Relaxed structures: Mo2SSe3

One point defect at a time was put into Mo2SSe3: S vacancy; Se-on-S antisite; Se vacancy (site 3 of 3). The perfect cell has 24 atoms. Its lattice was held, and the atoms relaxed.

A neutral S vacancy in Mo2SSe3 (P3m1), 24-atom cell, relaxed in r2SCAN+D3(BJ) (VASP):
{"group": "P3m1", "cell": {"a": 6.535, "c": 12.829}, "sites": [["Mo", "1a", 0, 0, 0.7465], ["Mo", "1b", "1/3", "2/3", 0.2579], ["Mo", "3d", 0.3309, 0.1654, 0.2582], ["Mo", "3d", 0.5, 0.0001, 0.7462], ["S", "3d", 0.0023, 0.5011, 0.3748], ["Se", "1a", 0, 0, 0.1302], ["Se", "1b", "1/3", "2/3", 0.616], ["Se", "1b", "1/3", "2/3", 0.8763], ["Se", "3d", 0.3328, 0.1664, 0.616], ["Se", "3d", 0.3334, 0.1667, 0.8765], ["Se", "3d", 0.5025, 0.0049, 0.1274]]}

A neutral S vacancy in Mo2SSe3 (P3m1), 24-atom cell, relaxed in rev-vdW-DF2 (VASP):
{"group": "P3m1", "cell": {"a": 6.535, "c": 12.842}, "sites": [["Mo", "1b", "1/3", "2/3", 0.7467], ["Mo", "1c", "2/3", "1/3", 0.2581], ["Mo", "3d", 0.1681, 0.3363, 0.2583], ["Mo", "3d", 0.3332, 0.1666, 0.7464], ["S", "3d", 0.3355, 0.1677, 0.3758], ["Se", "1b", "1/3", "2/3", 0.1284], ["Se", "1c", "2/3", "1/3", 0.6148], ["Se", "1c", "2/3", "1/3", 0.8778], ["Se", "3d", 0.1666, 0.3332, 0.8781], ["Se", "3d", 0.1669, 0.3339, 0.6148], ["Se", "3d", 0.3285, 0.1642, 0.1262]]}

A neutral Se-on-S antisite in Mo2SSe3 (P3m1), 24-atom cell, relaxed in r2SCAN+D3(BJ) (VASP):
{"group": "P3m1", "cell": {"a": 6.535, "c": 12.829}, "sites": [["Mo", "1b", "1/3", "2/3", 0.748], ["Mo", "1c", "2/3", "1/3", 0.2551], ["Mo", "3d", 0.165, 0.33, 0.2552], ["Mo", "3d", 0.3335, 0.1668, 0.7483], ["S", "3d", 0.3334, 0.1667, 0.3728], ["Se", "1b", "1/3", "2/3", 0.1263], ["Se", "1b", "1/3", "2/3", 0.3849], ["Se", "1c", "2/3", "1/3", 0.6179], ["Se", "1c", "2/3", "1/3", 0.8783], ["Se", "3d", 0.1663, 0.3326, 0.6182], ["Se", "3d", 0.1668, 0.3336, 0.8782], ["Se", "3d", 0.3338, 0.1669, 0.1237]]}

A neutral Se-on-S antisite in Mo2SSe3 (P3m1), 24-atom cell, relaxed in rev-vdW-DF2 (VASP):
{"group": "P3m1", "cell": {"a": 6.535, "c": 12.842}, "sites": [["Mo", "1a", 0, 0, 0.7481], ["Mo", "1b", "1/3", "2/3", 0.2553], ["Mo", "3d", 0.0002, 0.5001, 0.7484], ["Mo", "3d", 0.3367, 0.1683, 0.2552], ["S", "3d", 0, 0.5, 0.3738], ["Se", "1a", 0, 0, 0.1249], ["Se", "1a", 0, 0, 0.3863], ["Se", "1b", "1/3", "2/3", 0.6165], ["Se", "1b", "1/3", "2/3", 0.8798], ["Se", "3d", 0.0005, 0.5003, 0.1224], ["Se", "3d", 0.333, 0.1665, 0.8797], ["Se", "3d", 0.3341, 0.1671, 0.6168]]}

A neutral Se vacancy (site 3 of 3) in Mo2SSe3 (P3m1), 24-atom cell, relaxed in r2SCAN+D3(BJ) (VASP):
{"group": "P3m1", "cell": {"a": 6.535, "c": 12.829}, "sites": [["Mo", "1a", 0, 0, 0.7481], ["Mo", "1b", "1/3", "2/3", 0.2566], ["Mo", "3d", 0.326, 0.163, 0.2563], ["Mo", "3d", 0.5001, 0.0001, 0.7485], ["S", "1a", 0, 0, 0.3737], ["S", "3d", 0.5033, 0.0066, 0.3732], ["Se", "1b", "1/3", "2/3", 0.6182], ["Se", "1b", "1/3", "2/3", 0.8784], ["Se", "3d", 0.0022, 0.5011, 0.1254], ["Se", "3d", 0.3326, 0.1663, 0.8785], ["Se", "3d", 0.3335, 0.1668, 0.6181]]}

A neutral Se vacancy (site 3 of 3) in Mo2SSe3 (P3m1), 24-atom cell, relaxed in rev-vdW-DF2 (VASP):
{"group": "P3m1", "cell": {"a": 6.535, "c": 12.842}, "sites": [["Mo", "1a", 0, 0, 0.7477], ["Mo", "1b", "1/3", "2/3", 0.2571], ["Mo", "3d", 0.3254, 0.1627, 0.2568], ["Mo", "3d", 0.5001, 0.0002, 0.7481], ["S", "1a", 0, 0, 0.3757], ["S", "3d", 0.5034, 0.0068, 0.3744], ["Se", "1b", "1/3", "2/3", 0.6164], ["Se", "1b", "1/3", "2/3", 0.8794], ["Se", "3d", 0.0021, 0.501, 0.1245], ["Se", "3d", 0.3327, 0.1663, 0.8795], ["Se", "3d", 0.3336, 0.1668, 0.6163]]}
